Relaxed structures: YLuGe2O7

In YLuGe2O7, one O atom in 21 (site 3 of 4) was replaced by H or S. All runs used one cell of 33 atoms, in which the atoms and the lattice relaxed.

YLuGe2O7 (C2), relaxed in HSE06:
{"group": "C2", "cell": {"a": 6.923, "b": 9.09, "c": 4.954, "beta": 102.3}, "sites": [["Ge", "4c", 0.2278, 0.0002, 0.4085], ["Lu", "2a", 0, 0.3124, 0], ["O", "2b", 0, 0.973, 0.5], ["O", "4c", 0.1018, 0.5044, 0.2765], ["O", "4c", 0.2297, 0.1599, 0.213], ["O", "4c", 0.2463, 0.8438, 0.2094], ["Y", "2a", 0, 0.6979, 0]]}

YLuGe2O7 (C2), relaxed in r2SCAN+rVV10:
{"group": "C2", "cell": {"a": 6.933, "b": 8.996, "c": 4.923, "beta": 101.9}, "sites": [["Ge", "4c", 0.2284, 0.0004, 0.4126], ["Lu", "2a", 0, 0.3122, 0], ["O", "2b", 0, 0.9626, 0.5], ["O", "4c", 0.1023, 0.5064, 0.2728], ["O", "4c", 0.2284, 0.1618, 0.2158], ["O", "4c", 0.2485, 0.3426, 0.7864], ["Y", "2a", 0, 0.7028, 0]]}

YLuGe2O7 (C2), relaxed in PBE0:
{"group": "C2", "cell": {"a": 6.924, "b": 9.088, "c": 4.952, "beta": 102.29}, "sites": [["Ge", "4c", 0.2278, 0.0002, 0.4086], ["Lu", "2a", 0, 0.3123, 0], ["O", "2b", 0, 0.973, 0.5], ["O", "4c", 0.1019, 0.5044, 0.2764], ["O", "4c", 0.2298, 0.1599, 0.2132], ["O", "4c", 0.2463, 0.8438, 0.2094], ["Y", "2a", 0, 0.698, 0]]}

H substituting for O (site 3 of 4) in YLuGe2O7 (C2), 1 in 21, spin-polarized, relaxed in HSE06:
{"group": "C2", "cell": {"a": 13.37, "b": 9.158, "c": 7.549, "beta": 93.44}, "sites": [["Ge", "4c", 0.0594, 0.0012, 0.2861], ["Ge", "4c", 0.1085, 0.4974, 0.3823], ["Ge", "4c", 0.2265, 0.5013, 0.9516], ["H", "2b", 0, 0.4997, 0.5], ["Lu", "2a", 0, 0.6867, 0], ["Lu", "4c", 0.168, 0.187, 0.6657], ["O", "4c", 0.0054, 0.8413, 0.7756], ["O", "4c", 0.0133, 0.1564, 0.767], ["O", "4c", 0.0588, 0.4966, 0.1594], ["O", "4c", 0.108, 0.9975, 0.5061], ["O", "4c", 0.1534, 0.6554, 0.8962], ["O", "4c", 0.1611, 0.3428, 0.8871], ["O", "4c", 0.1652, 0.0281, 0.1639], ["O", "4c", 0.1772, 0.337, 0.4384], ["O", "4c", 0.1786, 0.6575, 0.4345], ["O", "4c", 0.2263, 0.9982, 0.8276], ["Y", "2a", 0, 0.3047, 0], ["Y", "4c", 0.1674, 0.8066, 0.6675]]}

H substituting for O (site 3 of 4) in YLuGe2O7 (C2), 1 in 21, spin-polarized, relaxed in PBEsol:
{"group": "C2", "cell": {"a": 13.306, "b": 9.107, "c": 7.561, "beta": 93.17}, "sites": [["Ge", "4c", 0.0591, 0.0017, 0.2872], ["Ge", "4c", 0.1079, 0.4957, 0.379], ["Ge", "4c", 0.2266, 0.5016, 0.9535], ["H", "2b", 0, 0.4976, 0.5], ["Lu", "2a", 0, 0.6868, 0], ["Lu", "4c", 0.1689, 0.1869, 0.665], ["O", "4c", 0.0053, 0.8392, 0.7758], ["O", "4c", 0.0152, 0.1585, 0.7635], ["O", "4c", 0.0594, 0.4951, 0.1542], ["O", "4c", 0.109, 0.9967, 0.5071], ["O", "4c", 0.1526, 0.6573, 0.8979], ["O", "4c", 0.1621, 0.3411, 0.8852], ["O", "4c", 0.1627, 0.0389, 0.1578], ["O", "4c", 0.1772, 0.3337, 0.4383], ["O", "4c", 0.1776, 0.6585, 0.4342], ["O", "4c", 0.2273, 0.9975, 0.824], ["Y", "2a", 0, 0.3011, 0], ["Y", "4c", 0.1674, 0.8049, 0.6678]]}

H substituting for O (site 3 of 4) in YLuGe2O7 (C2), 1 in 21, spin-polarized, relaxed in r2SCAN:
{"group": "C2", "cell": {"a": 13.342, "b": 9.119, "c": 7.571, "beta": 93.62}, "sites": [["Ge", "4c", 0.0599, 0.0016, 0.2867], ["Ge", "4c", 0.1075, 0.4965, 0.3813], ["Ge", "4c", 0.2274, 0.5017, 0.9522], ["H", "2b", 0, 0.4994, 0.5], ["Lu", "2a", 0, 0.6867, 0], ["Lu", "4c", 0.1683, 0.1871, 0.6653], ["O", "4c", 0.0045, 0.8404, 0.7759], ["O", "4c", 0.0143, 0.1571, 0.7639], ["O", "4c", 0.0587, 0.4957, 0.1581], ["O", "4c", 0.109, 0.9969, 0.5059], ["O", "4c", 0.1529, 0.6559, 0.8986], ["O", "4c", 0.1624, 0.3421, 0.8861], ["O", "4c", 0.1643, 0.0356, 0.1622], ["O", "4c", 0.1766, 0.3353, 0.4377], ["O", "4c", 0.1783, 0.6574, 0.4327], ["O", "4c", 0.2256, 0.9979, 0.8272], ["Y", "2a", 0, 0.302, 0], ["Y", "4c", 0.1675, 0.8047, 0.6678]]}

H substituting for O (site 3 of 4) in YLuGe2O7 (C2), 1 in 21, spin-polarized, relaxed in r2SCAN+rVV10:
{"group": "C2", "cell": {"a": 13.292, "b": 9.075, "c": 7.569, "beta": 93.69}, "sites": [["Ge", "4c", 0.0601, 0.0019, 0.2873], ["Ge", "4c", 0.1071, 0.4961, 0.3803], ["Ge", "4c", 0.2278, 0.5018, 0.9533], ["H", "2b", 0, 0.4989, 0.5], ["Lu", "2a", 0, 0.6871, 0], ["Lu", "4c", 0.1685, 0.1876, 0.665], ["O", "4c", 0.0044, 0.8399, 0.7752], ["O", "4c", 0.0144, 0.158, 0.762], ["O", "4c", 0.0586, 0.4952, 0.1572], ["O", "4c", 0.1096, 0.9966, 0.506], ["O", "4c", 0.153, 0.6567, 0.9002], ["O", "4c", 0.1629, 0.3417, 0.8864], ["O", "4c", 0.1636, 0.038, 0.1606], ["O", "4c", 0.1765, 0.3342, 0.4364], ["O", "4c", 0.1777, 0.658, 0.4314], ["O", "4c", 0.2253, 0.9976, 0.8263], ["Y", "2a", 0, 0.3004, 0], ["Y", "4c", 0.1673, 0.8035, 0.6679]]}

H substituting for O (site 3 of 4) in YLuGe2O7 (C2), 1 in 21, spin-polarized, relaxed in PBE0:
{"group": "C2", "cell": {"a": 13.367, "b": 9.152, "c": 7.552, "beta": 93.46}, "sites": [["Ge", "4c", 0.0594, 0.0012, 0.2864], ["Ge", "4c", 0.1083, 0.4976, 0.3822], ["Ge", "4c", 0.2266, 0.5012, 0.9517], ["H", "2b", 0, 0.5, 0.5], ["Lu", "2a", 0, 0.6871, 0], ["Lu", "4c", 0.1679, 0.1872, 0.6658], ["O", "4c", 0.0056, 0.8412, 0.7753], ["O", "4c", 0.0131, 0.1565, 0.7669], ["O", "4c", 0.0588, 0.4969, 0.1594], ["O", "4c", 0.108, 0.9977, 0.5062], ["O", "4c", 0.1535, 0.6555, 0.8964], ["O", "4c", 0.1609, 0.3427, 0.8875], ["O", "4c", 0.1653, 0.0266, 0.1643], ["O", "4c", 0.1771, 0.3371, 0.4383], ["O", "4c", 0.1786, 0.6576, 0.4344], ["O", "4c", 0.2262, 0.9984, 0.8277], ["Y", "2a", 0, 0.3048, 0], ["Y", "4c", 0.1674, 0.8066, 0.6675]]}

S substituting for O (site 3 of 4) in YLuGe2O7 (C2), 1 in 21, relaxed in HSE06:
{"group": "C2", "cell": {"a": 13.444, "b": 9.082, "c": 7.649, "beta": 94.41}, "sites": [["Ge", "4c", 0.0646, 0.9983, 0.2814], ["Ge", "4c", 0.1241, 0.4991, 0.3582], ["Ge", "4c", 0.2252, 0.497, 0.9567], ["Lu", "2a", 0, 0.687, 0], ["Lu", "4c", 0.1596, 0.1866, 0.6651], ["O", "4c", 0.0055, 0.8446, 0.7863], ["O", "4c", 0.0081, 0.156, 0.7651], ["O", "4c", 0.0655, 0.4917, 0.1473], ["O", "4c", 0.1089, 0.9916, 0.5018], ["O", "4c", 0.1541, 0.6547, 0.9005], ["O", "4c", 0.159, 0.3387, 0.8872], ["O", "4c", 0.1689, 0.0245, 0.1613], ["O", "4c", 0.1756, 0.3356, 0.4381], ["O", "4c", 0.1906, 0.6594, 0.4176], ["O", "4c", 0.2263, 0.99, 0.8229], ["S", "2b", 0, 0.5911, 0.5], ["Y", "2a", 0, 0.2988, 0], ["Y", "4c", 0.1603, 0.7938, 0.6599]]}

S substituting for O (site 3 of 4) in YLuGe2O7 (C2), 1 in 21, relaxed in PBEsol:
{"group": "C2", "cell": {"a": 13.374, "b": 9.028, "c": 7.65, "beta": 94.0}, "sites": [["Ge", "4c", 0.0646, 0.9984, 0.2808], ["Ge", "4c", 0.1265, 0.4973, 0.3525], ["Ge", "4c", 0.2246, 0.4973, 0.9605], ["Lu", "2a", 0, 0.6867, 0], ["Lu", "4c", 0.1598, 0.1882, 0.6626], ["O", "4c", 0.0061, 0.8425, 0.7857], ["O", "4c", 0.0096, 0.1576, 0.7615], ["O", "4c", 0.0651, 0.4901, 0.1423], ["O", "4c", 0.1108, 0.9915, 0.501], ["O", "4c", 0.1538, 0.6573, 0.9019], ["O", "4c", 0.1601, 0.337, 0.8854], ["O", "4c", 0.1641, 0.0329, 0.1468], ["O", "4c", 0.1769, 0.3316, 0.4364], ["O", "4c", 0.1891, 0.6635, 0.4145], ["O", "4c", 0.2299, 0.9896, 0.8153], ["S", "2b", 0, 0.5872, 0.5], ["Y", "2a", 0, 0.2946, 0], ["Y", "4c", 0.1588, 0.7911, 0.6578]]}

S substituting for O (site 3 of 4) in YLuGe2O7 (C2), 1 in 21, relaxed in r2SCAN:
{"group": "C2", "cell": {"a": 13.425, "b": 9.034, "c": 7.676, "beta": 94.7}, "sites": [["Ge", "4c", 0.0654, 0.9984, 0.2827], ["Ge", "4c", 0.1232, 0.4981, 0.3576], ["Ge", "4c", 0.2262, 0.4976, 0.9569], ["Lu", "2a", 0, 0.6869, 0], ["Lu", "4c", 0.1597, 0.1867, 0.665], ["O", "4c", 0.0042, 0.8436, 0.7868], ["O", "4c", 0.0085, 0.1565, 0.7621], ["O", "4c", 0.0652, 0.4904, 0.1466], ["O", "4c", 0.1094, 0.9906, 0.5029], ["O", "4c", 0.1535, 0.6557, 0.9036], ["O", "4c", 0.1601, 0.3382, 0.8866], ["O", "4c", 0.1696, 0.0325, 0.1641], ["O", "4c", 0.1756, 0.334, 0.4375], ["O", "4c", 0.1904, 0.6596, 0.4149], ["O", "4c", 0.2242, 0.9897, 0.8238], ["S", "2b", 0, 0.5906, 0.5], ["Y", "2a", 0, 0.2958, 0], ["Y", "4c", 0.1608, 0.7915, 0.6606]]}

S substituting for O (site 3 of 4) in YLuGe2O7 (C2), 1 in 21, relaxed in r2SCAN+rVV10:
{"group": "C2", "cell": {"a": 13.37, "b": 8.981, "c": 7.678, "beta": 94.74}, "sites": [["Ge", "4c", 0.0656, 0.9986, 0.2835], ["Ge", "4c", 0.1236, 0.4975, 0.3556], ["Ge", "4c", 0.2265, 0.4978, 0.9583], ["Lu", "2a", 0, 0.6874, 0], ["Lu", "4c", 0.1596, 0.1876, 0.6645], ["O", "4c", 0.0044, 0.8433, 0.7861], ["O", "4c", 0.0084, 0.1577, 0.7597], ["O", "4c", 0.0649, 0.4898, 0.1453], ["O", "4c", 0.1101, 0.9904, 0.5031], ["O", "4c", 0.1538, 0.6569, 0.9052], ["O", "4c", 0.1605, 0.3377, 0.8871], ["O", "4c", 0.1687, 0.0346, 0.1617], ["O", "4c", 0.1761, 0.3327, 0.436], ["O", "4c", 0.1895, 0.6612, 0.4126], ["O", "4c", 0.2243, 0.9896, 0.8224], ["S", "2b", 0, 0.5884, 0.5], ["Y", "2a", 0, 0.2938, 0], ["Y", "4c", 0.1606, 0.79, 0.6604]]}

S substituting for O (site 3 of 4) in YLuGe2O7 (C2), 1 in 21, relaxed in PBE0:
{"group": "C2", "cell": {"a": 13.441, "b": 9.08, "c": 7.65, "beta": 94.45}, "sites": [["Ge", "4c", 0.0646, 0.9982, 0.2816], ["Ge", "4c", 0.1239, 0.4991, 0.3584], ["Ge", "4c", 0.2253, 0.497, 0.9566], ["Lu", "2a", 0, 0.6871, 0], ["Lu", "4c", 0.1596, 0.1866, 0.6652], ["O", "4c", 0.0054, 0.8446, 0.7863], ["O", "4c", 0.008, 0.156, 0.765], ["O", "4c", 0.0655, 0.4917, 0.1475], ["O", "4c", 0.1088, 0.9915, 0.502], ["O", "4c", 0.1541, 0.6547, 0.9006], ["O", "4c", 0.159, 0.3387, 0.8874], ["O", "4c", 0.169, 0.0245, 0.162], ["O", "4c", 0.1756, 0.3357, 0.4382], ["O", "4c", 0.1906, 0.6594, 0.4175], ["O", "4c", 0.226, 0.99, 0.8231], ["S", "2b", 0, 0.5914, 0.5], ["Y", "2a", 0, 0.2988, 0], ["Y", "4c", 0.1604, 0.7937, 0.66]]}
